Relaxed structures: Mg4ZnO5

Films of Mg4ZnO5 with (001) faces were cut to different thicknesses. Each has the bulk's composition, and bare surfaces. Indices refer to the conventional cell of the ordered crystal (Immm). On the cubic axes of the simpler crystal in which Mg and Zn aren't told apart, (001) is of the type {110}. The in-plane lattice was held at the bulk's, and all atoms relaxed.

Mg4ZnO5 (Immm), relaxed in PBE (VASP):
{"group": "Immm", "cell": {"a": 3.019, "b": 4.264, "c": 15.082}, "sites": [["Mg", "4i", 0, 0, 0.2009], ["Mg", "4i", 0, 0, 0.4], ["O", "2d", 0, 0.5, 0], ["O", "4j", 0, 0.5, 0.1997], ["O", "4j", 0, 0.5, 0.3968], ["Zn", "2a", 0, 0, 0]]}

The (001) surface of Mg4ZnO5 (Immm), 7.5 Å film, relaxed in PBE (VASP):
10
Lattice="4.2636 0 0 0 3.0188 0 0 0 19.0597" pbc="T T F"
O 0 1.509 6.564
Mg 2.132 1.509 6.635
Mg 0 0 7.945
O 2.132 0 7.954
O 0 1.509 9.53
Zn 2.132 1.509 9.53
Mg 0 0 11.115
O 2.132 0 11.106
Mg 2.132 1.509 12.425
O 0 1.509 12.496

The (001) surface of Mg4ZnO5 (Immm), 15.1 Å film, relaxed in PBE (VASP):
20
Lattice="4.2636 0 0 0 3.0188 0 0 0 26.6007" pbc="T T F"
O 0 1.509 6.56
Mg 2.132 1.509 6.638
Mg 0 0 7.925
O 2.132 0 7.949
O 0 1.509 9.536
Zn 2.132 1.509 9.558
Mg 0 0 11.02
O 2.132 0 11.083
O 0 1.509 12.542
Mg 2.132 1.509 12.567
Mg 0 0 14.033
O 2.132 0 14.059
O 0 1.509 15.518
Mg 2.132 1.509 15.58
Zn 0 0 17.043
O 2.132 0 17.065
O 0 1.509 18.651
Mg 2.132 1.509 18.675
Mg 0 0 19.963
O 2.132 0 20.041

The (001) surface of Mg4ZnO5 (Immm), 22.6 Å film, relaxed in PBE (VASP):
30
Lattice="4.2636 0 0 0 3.0188 0 0 0 34.1417" pbc="T T F"
O 0 1.509 6.558
Mg 2.132 1.509 6.637
Mg 0 0 7.924
O 2.132 0 7.948
O 0 1.509 9.534
Zn 2.132 1.509 9.557
Mg 0 0 11.019
O 2.132 0 11.081
O 0 1.509 12.54
Mg 2.132 1.509 12.563
Mg 0 0 14.037
O 2.132 0 14.057
O 0 1.509 15.514
Mg 2.132 1.509 15.563
Zn 0 0 17.071
O 2.132 0 17.071
O 0 1.509 18.628
Mg 2.132 1.509 18.579
Mg 0 0 20.105
O 2.132 0 20.084
O 0 1.509 21.602
Mg 2.132 1.509 21.579
Mg 0 0 23.122
O 2.132 0 23.06
O 0 1.509 24.607
Zn 2.132 1.509 24.585
Mg 0 0 26.218
O 2.132 0 26.194
Mg 2.132 1.509 27.505
O 0 1.509 27.583
